Relaxed structures: Fe4Co7Pt3

The amount of Mo in Fe4Co7Pt3 was varied, by putting it in place of one Fe atom (site 3 of 4) in cells of 28 and 14 atoms. In each cell the atoms and the lattice relaxed.

Fe4Co7Pt3 (P4mm), spin-polarized, relaxed in HISS:
{"group": "P4mm", "cell": {"a": 2.881, "c": 21.666}, "sites": [["Co", "1b", 0.5, 0.5, 0.0818], ["Co", "1b", 0.5, 0.5, 0.2165], ["Co", "1b", 0.5, 0.5, 0.3691], ["Co", "1b", 0.5, 0.5, 0.5026], ["Co", "1b", 0.5, 0.5, 0.6354], ["Co", "1b", 0.5, 0.5, 0.7692], ["Co", "1b", 0.5, 0.5, 0.9254], ["Fe", "1a", 0, 0, 0.1494], ["Fe", "1a", 0, 0, 0.4364], ["Fe", "1a", 0, 0, 0.569], ["Fe", "1a", 0, 0, 0.7014], ["Pt", "1a", 0, 0, 0.006], ["Pt", "1a", 0, 0, 0.2932], ["Pt", "1a", 0, 0, 0.8445]]}

Fe4Co7Pt3 (P4mm), spin-polarized, relaxed in HSE06:
{"group": "P4mm", "cell": {"a": 2.86, "c": 21.869}, "sites": [["Co", "1b", 0.5, 0.5, 0.0836], ["Co", "1b", 0.5, 0.5, 0.2171], ["Co", "1b", 0.5, 0.5, 0.3708], ["Co", "1b", 0.5, 0.5, 0.5027], ["Co", "1b", 0.5, 0.5, 0.6342], ["Co", "1b", 0.5, 0.5, 0.7668], ["Co", "1b", 0.5, 0.5, 0.9252], ["Fe", "1a", 0, 0, 0.1507], ["Fe", "1a", 0, 0, 0.4364], ["Fe", "1a", 0, 0, 0.5683], ["Fe", "1a", 0, 0, 0.7002], ["Pt", "1a", 0, 0, 0.0077], ["Pt", "1a", 0, 0, 0.2938], ["Pt", "1a", 0, 0, 0.8426]]}

Mo substituting for Fe (site 3 of 4) in Fe4Co7Pt3 (P4mm), 12.5% Mo, spin-polarized, relaxed in PBEsol:
28
Lattice="-2.7256 2.7256 0 -2.7256 -2.7256 0 2.7256 0 22.4191" pbc="T T T"
Pt -2.726 0 0.125
Pt 0 0 0.127
Co -1.363 -1.363 1.925
Co -1.363 1.363 1.925
Fe -2.726 0 3.322
Fe 0 0 3.325
Co -1.363 -1.363 4.739
Co -1.363 1.363 4.739
Pt -2.726 0 6.518
Pt 0 0 6.52
Co -1.363 -1.363 8.317
Co -1.363 1.363 8.317
Fe -2.726 0 9.712
Fe 0 0 9.691
Co -1.363 -1.363 11.132
Co -1.363 1.363 11.132
Fe -2.726 0 12.758
Mo 0 0 12.759
Co -1.363 -1.363 14.385
Co -1.363 1.363 14.385
Fe -2.726 0 15.808
Fe 0 0 15.829
Co -1.363 -1.363 17.198
Co -1.363 1.363 17.198
Pt -2.726 0 19.01
Pt 0 0 19.008
Co -1.363 -1.363 20.773
Co -1.363 1.363 20.773

Mo substituting for Fe (site 3 of 4) in Fe4Co7Pt3 (P4mm), 25% Mo, spin-polarized, relaxed in PBEsol:
14
Lattice="2.7257 0 0 0 2.7257 0 0 0 22.6691" pbc="T T T"
Pt 0 0 0.143
Co 1.363 1.363 1.942
Fe 0 0 3.338
Co 1.363 1.363 4.754
Pt 0 0 6.535
Co 1.363 1.363 8.325
Fe 0 0 9.724
Co 1.363 1.363 11.129
Mo 0 0 12.905
Co 1.363 1.363 14.675
Fe 0 0 16.085
Co 1.363 1.363 17.475
Pt 0 0 19.277
Co 1.363 1.363 21.042

Mo substituting for Fe (site 3 of 4) in Fe4Co7Pt3 (P4mm), 25% Mo, spin-polarized, relaxed in HISS (doubtful):
14
Lattice="2.8824 0 0 0 2.8824 0 0 0 22.0773" pbc="T T T"
Pt 0 0 0.166
Co 1.441 1.441 1.807
Fe 0 0 3.27
Co 1.441 1.441 4.725
Pt 0 0 6.383
Co 1.441 1.441 8.031
Fe 0 0 9.493
Co 1.441 1.441 10.935
Mo 0 0 12.56
Co 1.441 1.441 14.187
Fe 0 0 15.626
Co 1.441 1.441 17.099
Pt 0 0 18.733
Co 1.441 1.441 20.489

Mo substituting for Fe (site 3 of 4) in Fe4Co7Pt3 (P4mm), 25% Mo, spin-polarized, relaxed in HSE06 (doubtful):
14
Lattice="2.874 0 0 0 2.874 0 0 0 22.1332" pbc="T T T"
Pt 0 0 0.188
Co 1.437 1.437 1.839
Fe 0 0 3.296
Co 1.437 1.437 4.743
Pt 0 0 6.411
Co 1.437 1.437 8.083
Fe 0 0 9.508
Co 1.437 1.437 10.973
Mo 0 0 12.584
Co 1.437 1.437 14.197
Fe 0 0 15.661
Co 1.437 1.437 17.099
Pt 0 0 18.749
Co 1.437 1.437 20.534
